Relaxed structures: TaNbRu2

In TaNbRu2, every Ta atom was replaced by Al or Ti. Each began in the structure of TaNbRu2, and the atoms and the lattice relaxed within its symmetry.

TiNbRu2 (P4/mmm), relaxed in LDA (SIESTA):
{"group": "P4/mmm", "cell": {"a": 3.037, "c": 6.31}, "sites": [["Nb", "1b", 0, 0, 0.5], ["Ru", "2h", 0.5, 0.5, 0.2348], ["Ti", "1a", 0, 0, 0]]}
